Hexagonal CePtSi from first principles

This crystal was modelled from CeNiGe (P63/mmc) by replacing Ge by Si, then replacing Ni by Pt.

Method
r2SCAN: meta-GGA DFT (VASP), gave the structure
HSE06: hybrid DFT (VASP), at the r2SCAN geometry
PBEsol: plane-wave DFT (VASP), relaxed for itself
SevenNet-0: machine-learned potential, relaxed for itself

Computing times, on virtual CPUs of a shared AMD EPYC server
Method | k-points | One run
r2SCAN (VASP) | 10×10×5 | 5.2 min on 2 CPUs
PBEsol (VASP) | 10×10×5 | 2.6 min on 1 CPU
r2SCAN+rVV10 (VASP) | 10×10×5 | 5 min on 12 CPUs
HSE06 (VASP) | 6×6×3 | 15 min on 16 CPUs
SCAN0 (VASP) | 4×4×2 | 4.7 min on 16 CPUs
SevenNet-0 | n/a | under 1 s on 1 CPU
One run is the wall time to compute the 6-atom cell from scratch, at fixed geometry with those k-points, plus any analysis of its bands, orbitals and charges, which differs between methods. Semilocal runs correct the energies, forces and stresses of SCAN0 (VASP) for a coarse k-mesh, and a single run's time leaves them out.

Spin-orbit coupling is left out of the properties listed below, though the crystal holds Pt.

Structure
The crystal is hexagonal (P63/mmc). Its primitive cell in POSCAR format:
CePtSi
1.0
4.2345 0 0
-2.1173 3.6672 0
0 0 7.9231
Pt Si Ce
2 2 2
Direct
0.3333 0.6667 0.25
0.6667 0.3333 0.75
0.3333 0.6667 0.75
0.6667 0.3333 0.25
0 0 0
0 0 0.5

Properties
Property | r2SCAN | HSE06 | PBEsol | SevenNet-0
Band gap (eV) | 0.00 | 0.21 | 0.00 | n/a
Formation energy (eV/atom) | −1.184 | n/a | −1.080 | −1.127
Volume per atom (Å³) | 20.51 | n/a | 19.85 | 20.71
Bulk modulus (GPa) | 122 | n/a | 125 | 110
Shear modulus (GPa) | 42 | n/a | 44 | 22
Debye temperature from elasticity (K) | 252 | n/a | 257 | 185

It has no band gap in r2SCAN. SCAN0 typically makes a semiconductor's gap 0.7 eV too wide. The hybrid SCAN0 in the program VASP disagrees on the band gap, giving 0.77 eV. VdW-DF2 in the program VASP disagrees on the volume per atom, giving 22.53 Å³. r2SCAN in the program GPAW has no result, as it didn't converge within the allowed steps. PBEsol in the program GPAW has no result, as it didn't converge within the allowed steps.

Stability
At 0 K, SevenNet-0 finds no imaginary vibration in a supercell of 24 atoms.